Relaxed structures: BaNb4O6

In BaNb4O6, one O atom in 24 (6-fold site) was replaced by H or B. All runs used one cell of 44 atoms, in which the atoms and the lattice relaxed.

BaNb4O6 (P4/mmm), relaxed in BEEF-vdW (VASP):
{"group": "P4/mmm", "cell": {"a": 4.222, "c": 8.279}, "sites": [["Ba", "1a", 0, 0, 0], ["Nb", "2e", 0, 0.5, 0.5], ["Nb", "2h", 0.5, 0.5, 0.2538], ["O", "1b", 0, 0, 0.5], ["O", "1c", 0.5, 0.5, 0], ["O", "4i", 0, 0.5, 0.2435]]}

BaNb4O6 (P4/mmm), relaxed in r2SCAN+D3(BJ) (our DFT code):
{"group": "P4/mmm", "cell": {"a": 4.181, "c": 8.177}, "sites": [["Ba", "1a", 0, 0, 0], ["Nb", "2e", 0, 0.5, 0.5], ["Nb", "2h", 0.5, 0.5, 0.2534], ["O", "1b", 0, 0, 0.5], ["O", "1c", 0.5, 0.5, 0], ["O", "4i", 0, 0.5, 0.2422]]}

BaNb4O6 (P4/mmm), relaxed in HSE06 (our DFT code):
{"group": "P4/mmm", "cell": {"a": 4.17, "c": 8.197}, "sites": [["Ba", "1a", 0, 0, 0], ["Nb", "2e", 0, 0.5, 0.5], ["Nb", "2h", 0.5, 0.5, 0.2544], ["O", "1b", 0, 0, 0.5], ["O", "1c", 0.5, 0.5, 0], ["O", "4i", 0, 0.5, 0.2438]]}

H substituting for O (6-fold site) in BaNb4O6 (P4/mmm), 1 in 24, relaxed in r2SCAN (our DFT code):
{"group": "I4/mmm", "cell": {"a": 8.402, "c": 16.346}, "sites": [["Ba", "8h", 0.2445, 0.2445, 0], ["H", "2b", 0, 0, 0.5], ["Nb", "4e", 0, 0, 0.1281], ["Nb", "4e", 0, 0, 0.3719], ["Nb", "8g", 0, 0.5, 0.1269], ["Nb", "16n", 0, 0.2498, 0.2513], ["O", "2a", 0, 0, 0], ["O", "4c", 0, 0.5, 0], ["O", "8f", 0.25, 0.25, 0.25], ["O", "16n", 0, 0.2497, 0.122], ["O", "16n", 0, 0.2498, 0.3803]]}

H substituting for O (6-fold site) in BaNb4O6 (P4/mmm), 1 in 24, relaxed in PBEsol (our DFT code):
{"group": "I4/mmm", "cell": {"a": 8.351, "c": 16.217}, "sites": [["Ba", "8h", 0.2448, 0.2448, 0], ["H", "2b", 0, 0, 0.5], ["Nb", "4e", 0, 0, 0.1273], ["Nb", "4e", 0, 0, 0.3729], ["Nb", "8g", 0, 0.5, 0.1263], ["Nb", "16n", 0, 0.2497, 0.2514], ["O", "2a", 0, 0, 0], ["O", "4c", 0, 0.5, 0], ["O", "8f", 0.25, 0.25, 0.25], ["O", "16n", 0, 0.2497, 0.3807], ["O", "16n", 0, 0.2498, 0.1217]]}

H substituting for O (6-fold site) in BaNb4O6 (P4/mmm), 1 in 24, relaxed in BEEF-vdW (VASP):
{"group": "I4/mmm", "cell": {"a": 8.461, "c": 16.472}, "sites": [["Ba", "8h", 0.2447, 0.2447, 0.5], ["H", "2a", 0, 0, 0], ["Nb", "4e", 0, 0, 0.1283], ["Nb", "4e", 0, 0, 0.3718], ["Nb", "8g", 0, 0.5, 0.1269], ["Nb", "16n", 0, 0.2498, 0.2487], ["O", "2b", 0, 0, 0.5], ["O", "4c", 0, 0.5, 0], ["O", "8f", 0.25, 0.25, 0.25], ["O", "16n", 0, 0.2496, 0.1199], ["O", "16n", 0, 0.2497, 0.3777]]}

H substituting for O (6-fold site) in BaNb4O6 (P4/mmm), 1 in 24, relaxed in r2SCAN+D3(BJ) (our DFT code):
{"group": "I4/mmm", "cell": {"a": 8.379, "c": 16.268}, "sites": [["Ba", "8h", 0.2446, 0.2446, 0], ["H", "2b", 0, 0, 0.5], ["Nb", "4e", 0, 0, 0.128], ["Nb", "4e", 0, 0, 0.3724], ["Nb", "8g", 0, 0.5, 0.1268], ["Nb", "16n", 0, 0.2497, 0.2514], ["O", "2a", 0, 0, 0], ["O", "4c", 0, 0.5, 0], ["O", "8f", 0.25, 0.25, 0.25], ["O", "16n", 0, 0.2497, 0.1217], ["O", "16n", 0, 0.2498, 0.3808]]}

H substituting for O (6-fold site) in BaNb4O6 (P4/mmm), 1 in 24, relaxed in HSE06 (our DFT code):
{"group": "I4/mmm", "cell": {"a": 8.355, "c": 16.333}, "sites": [["Ba", "8h", 0.2438, 0.2438, 0.5], ["H", "2a", 0, 0, 0], ["Nb", "4e", 0, 0, 0.1284], ["Nb", "4e", 0, 0, 0.3712], ["Nb", "8g", 0, 0.5, 0.1273], ["Nb", "16n", 0, 0.2499, 0.2489], ["O", "2b", 0, 0, 0.5], ["O", "4c", 0, 0.5, 0], ["O", "8f", 0.25, 0.25, 0.25], ["O", "16n", 0, 0.2495, 0.3776], ["O", "16n", 0, 0.2501, 0.1205]]}

B substituting for O (6-fold site) in BaNb4O6 (P4/mmm), 1 in 24, relaxed in r2SCAN (our DFT code):
{"group": "I4/mmm", "cell": {"a": 8.385, "c": 16.669}, "sites": [["B", "2a", 0, 0, 0], ["Ba", "8h", 0.2456, 0.2456, 0.5], ["Nb", "4e", 0, 0, 0.1241], ["Nb", "4e", 0, 0, 0.3727], ["Nb", "8g", 0, 0.5, 0.1271], ["Nb", "16n", 0, 0.253, 0.2512], ["O", "2b", 0, 0, 0.5], ["O", "4c", 0, 0.5, 0], ["O", "8f", 0.25, 0.25, 0.25], ["O", "16n", 0, 0.2494, 0.3781], ["O", "16n", 0, 0.2526, 0.1255]]}

B substituting for O (6-fold site) in BaNb4O6 (P4/mmm), 1 in 24, relaxed in PBEsol (our DFT code):
{"group": "I4/mmm", "cell": {"a": 8.333, "c": 16.542}, "sites": [["B", "2a", 0, 0, 0], ["Ba", "8h", 0.247, 0.247, 0.5], ["Nb", "4e", 0, 0, 0.1251], ["Nb", "4e", 0, 0, 0.3738], ["Nb", "8g", 0, 0.5, 0.1264], ["Nb", "16n", 0, 0.2525, 0.2509], ["O", "2b", 0, 0, 0.5], ["O", "4c", 0, 0.5, 0], ["O", "8f", 0.25, 0.25, 0.25], ["O", "16n", 0, 0.2495, 0.3783], ["O", "16n", 0, 0.2523, 0.125]]}

B substituting for O (6-fold site) in BaNb4O6 (P4/mmm), 1 in 24, relaxed in BEEF-vdW (VASP):
{"group": "I4/mmm", "cell": {"a": 8.443, "c": 16.792}, "sites": [["B", "2b", 0, 0, 0.5], ["Ba", "8h", 0.2462, 0.2462, 0], ["Nb", "4e", 0, 0, 0.1273], ["Nb", "4e", 0, 0, 0.3758], ["Nb", "8g", 0, 0.5, 0.1272], ["Nb", "16n", 0, 0.253, 0.2491], ["O", "2a", 0, 0, 0], ["O", "4c", 0, 0.5, 0], ["O", "8f", 0.25, 0.25, 0.25], ["O", "16n", 0, 0.2494, 0.1223], ["O", "16n", 0, 0.2525, 0.3746]]}

B substituting for O (6-fold site) in BaNb4O6 (P4/mmm), 1 in 24, relaxed in r2SCAN+D3(BJ) (our DFT code):
{"group": "I4/mmm", "cell": {"a": 8.362, "c": 16.594}, "sites": [["B", "2b", 0, 0, 0.5], ["Ba", "8h", 0.2459, 0.2459, 0], ["Nb", "4e", 0, 0, 0.1271], ["Nb", "4e", 0, 0, 0.3758], ["Nb", "8g", 0, 0.5, 0.1269], ["Nb", "16n", 0, 0.2529, 0.2488], ["O", "2a", 0, 0, 0], ["O", "4c", 0, 0.5, 0], ["O", "8f", 0.25, 0.25, 0.25], ["O", "16n", 0, 0.2494, 0.1215], ["O", "16n", 0, 0.2526, 0.3749]]}

B substituting for O (6-fold site) in BaNb4O6 (P4/mmm), 1 in 24, relaxed in HSE06 (our DFT code):
{"group": "I4/mmm", "cell": {"a": 8.342, "c": 16.629}, "sites": [["B", "2b", 0, 0, 0.5], ["Ba", "8h", 0.2456, 0.2456, 0], ["Nb", "4e", 0, 0, 0.1278], ["Nb", "4e", 0, 0, 0.3757], ["Nb", "8g", 0, 0.5, 0.1274], ["Nb", "16n", 0, 0.2531, 0.2486], ["O", "2a", 0, 0, 0], ["O", "4c", 0, 0.5, 0], ["O", "8f", 0.25, 0.25, 0.25], ["O", "16n", 0, 0.2492, 0.1223], ["O", "16n", 0, 0.2531, 0.3741]]}
